Relaxed structures: GaSb

One point defect at a time was put into GaSb: Ga vacancy; Sb vacancy. The perfect cell has 36 atoms. Its lattice was held, and the atoms relaxed.

GaSb (P3m1), relaxed in PBEsol (GPAW):
{"group": "P3m1", "cell": {"a": 4.307, "c": 7.097}, "sites": [["Ga", "1b", "1/3", "2/3", 0.4997], ["Ga", "1c", "2/3", "1/3", 0.9996], ["Sb", "1b", "1/3", "2/3", 0.1256], ["Sb", "1c", "2/3", "1/3", 0.6254]]}

A neutral Ga vacancy in GaSb (P3m1), 36-atom cell, relaxed in PBEsol (GPAW):
{"group": "R3m", "cell": {"a": 12.921, "c": 21.291}, "sites": [["Ga", "3a", 0, 0, 0.279], ["Ga", "3a", 0, 0, 0.6117], ["Ga", "9b", 0.1048, 0.2097, 0.1095], ["Ga", "9b", 0.1104, 0.5552, 0.1115], ["Ga", "9b", 0.1111, 0.2221, 0.7812], ["Ga", "18c", 0.0017, 0.3289, 0.9445], ["Sb", "3a", 0, 0, 0.0494], ["Sb", "3a", 0, 0, 0.4035], ["Sb", "3a", 0, 0, 0.736], ["Sb", "9b", 0.0988, 0.1976, 0.9059], ["Sb", "9b", 0.1101, 0.5551, 0.2363], ["Sb", "9b", 0.1104, 0.2209, 0.2352], ["Sb", "18c", 0.0017, 0.3349, 0.7366]]}

A neutral Sb vacancy in GaSb (P3m1), 36-atom cell, relaxed in PBEsol (GPAW):
{"group": "R3m", "cell": {"a": 12.921, "c": 21.291}, "sites": [["Ga", "3a", 0, 0, 0.2749], ["Ga", "3a", 0, 0, 0.61], ["Ga", "3a", 0, 0, 0.9901], ["Ga", "9b", 0.1048, 0.2095, 0.1013], ["Ga", "9b", 0.1088, 0.2177, 0.7829], ["Ga", "9b", 0.1098, 0.2196, 0.4444], ["Ga", "18c", 0.0022, 0.3343, 0.942], ["Sb", "3a", 0, 0, 0.3994], ["Sb", "3a", 0, 0, 0.7355], ["Sb", "9b", 0.1029, 0.2059, 0.9108], ["Sb", "9b", 0.1098, 0.2197, 0.2291], ["Sb", "9b", 0.111, 0.5555, 0.2351], ["Sb", "18c", 0.0016, 0.3311, 0.7346]]}
